Relaxed structures: W2MoGe3Si3

A uniaxial stress strained W2MoGe3Si3 along [001]. Positive strain is tensile. Indices refer to the conventional cell of the ordered crystal (Cm). The atoms and the rest of the lattice relaxed, so that the only stress is the imposed one.

W2MoGe3Si3 (Cm), -1.5% uniaxial strain along [001], relaxed in PBEsol (GPAW):
{"group": "Cm", "cell": {"a": 7.987, "b": 4.611, "c": 7.863, "beta": 119.6}, "sites": [["Ge", "2a", 0.003, 0, 0.3374], ["Ge", "2a", 0.1644, 0.5, 0.9978], ["Ge", "2a", 0.3317, 0, 0.3322], ["Mo", "2a", 0.1664, 0.5, 0.3355], ["Si", "2a", 0.1706, 0.5, 0.6657], ["Si", "2a", 0.3355, 0, 0.9968], ["Si", "2a", 0.4977, 0.5, 0.67], ["W", "2a", 0.3322, 0, 0.6682], ["W", "2a", 0.4984, 0.5, 0.9964]]}

W2MoGe3Si3 (Cm), -0.75% uniaxial strain along [001], relaxed in PBEsol (GPAW):
{"group": "Cm", "cell": {"a": 7.994, "b": 4.606, "c": 7.923, "beta": 119.82}, "sites": [["Ge", "2a", 0.003, 0, 0.3373], ["Ge", "2a", 0.1645, 0.5, 0.9979], ["Ge", "2a", 0.3316, 0, 0.3323], ["Mo", "2a", 0.1663, 0.5, 0.3355], ["Si", "2a", 0.1706, 0.5, 0.6656], ["Si", "2a", 0.3356, 0, 0.9966], ["Si", "2a", 0.4977, 0.5, 0.6702], ["W", "2a", 0.3322, 0, 0.6683], ["W", "2a", 0.4985, 0.5, 0.9962]]}

W2MoGe3Si3 (Cm), +0.75% uniaxial strain along [001], relaxed in PBEsol (GPAW):
{"group": "Cm", "cell": {"a": 8.007, "b": 4.598, "c": 7.994, "beta": 119.65}, "sites": [["Ge", "2a", 0.0011, 0, 0.3325], ["Ge", "2a", 0.3332, 0, 0.998], ["Ge", "2a", 0.3343, 0, 0.3374], ["Mo", "2a", 0.1695, 0.5, 0.3356], ["Si", "2a", 0.1603, 0.5, 0.9962], ["Si", "2a", 0.173, 0.5, 0.6707], ["Si", "2a", 0.4949, 0.5, 0.6654], ["W", "2a", 0.3363, 0, 0.6684], ["W", "2a", 0.4973, 0.5, 0.9959]]}

W2MoGe3Si3 (Cm), +1.5% uniaxial strain along [001], relaxed in PBEsol (GPAW):
{"group": "Cm", "cell": {"a": 8.015, "b": 4.594, "c": 8.001, "beta": 119.22}, "sites": [["Ge", "2a", 0.0013, 0, 0.3324], ["Ge", "2a", 0.3331, 0, 0.998], ["Ge", "2a", 0.3344, 0, 0.3375], ["Mo", "2a", 0.1696, 0.5, 0.3356], ["Si", "2a", 0.16, 0.5, 0.9961], ["Si", "2a", 0.1732, 0.5, 0.6708], ["Si", "2a", 0.495, 0.5, 0.6653], ["W", "2a", 0.3364, 0, 0.6684], ["W", "2a", 0.497, 0.5, 0.9957]]}

W2MoGe3Si3 (Cm), +1.5% uniaxial strain along [001], other dimensions held, relaxed in PBEsol (GPAW):
{"group": "Cm", "cell": {"a": 8.03, "b": 4.602, "c": 8.017, "beta": 119.35}, "sites": [["Ge", "2a", 0.0013, 0, 0.3324], ["Ge", "2a", 0.3332, 0, 0.998], ["Ge", "2a", 0.3343, 0, 0.3376], ["Mo", "2a", 0.1696, 0.5, 0.3356], ["Si", "2a", 0.1599, 0.5, 0.996], ["Si", "2a", 0.1733, 0.5, 0.6709], ["Si", "2a", 0.4948, 0.5, 0.6653], ["W", "2a", 0.3364, 0, 0.6684], ["W", "2a", 0.497, 0.5, 0.9957]]}
